Relaxed structures: InN

A uniaxial stress strained InN along [11-20]. Positive strain is tensile. The atoms and the rest of the lattice relaxed, so that the only stress is the imposed one.

InN (P63mc), relaxed in PBE+SOC (VASP):
{"group": "P6_3mc", "cell": {"a": 3.582, "c": 5.79}, "sites": [["In", "2b", "1/3", "2/3", 0.0006], ["N", "2b", "1/3", "2/3", 0.3794]]}

InN (P63mc), +1.2% uniaxial strain along [11-20], relaxed in PBEsol (Quantum ESPRESSO):
{"group": "Cmc2_1", "cell": {"a": 3.573, "b": 6.086, "c": 5.687}, "sites": [["In", "4a", 0, 0.3325, 0.0002], ["N", "4a", 0, 0.3316, 0.6198]]}

InN (P63mc), +2.4% uniaxial strain along [11-20], relaxed in PBEsol (Quantum ESPRESSO):
{"group": "Cmc2_1", "cell": {"a": 3.616, "b": 6.056, "c": 5.67}, "sites": [["In", "4a", 0, 0.3317, 0.0009], ["N", "4a", 0, 0.3298, 0.6191]]}

InN (P63mc), +2.4% uniaxial strain along [11-20], relaxed in PBE+SOC (VASP):
{"group": "Cmc2_1", "cell": {"a": 3.668, "b": 6.147, "c": 5.758}, "sites": [["In", "4a", 0, 0.332, 0.0007], ["N", "4a", 0, 0.3299, 0.6193]]}

InN (P63mc), +3.6% uniaxial strain along [11-20], relaxed in PBEsol (Quantum ESPRESSO):
{"group": "Cmc2_1", "cell": {"a": 3.658, "b": 6.025, "c": 5.652}, "sites": [["In", "4a", 0, 0.3309, 0.0016], ["N", "4a", 0, 0.328, 0.6184]]}

InN (P63mc), +3.6% uniaxial strain along [11-20], other dimensions held, relaxed in PBEsol (Quantum ESPRESSO):
{"group": "Cmc2_1", "cell": {"a": 3.658, "b": 6.116, "c": 5.703}, "sites": [["In", "4a", 0, 0.3318, 0.0013], ["N", "4a", 0, 0.3298, 0.6187]]}
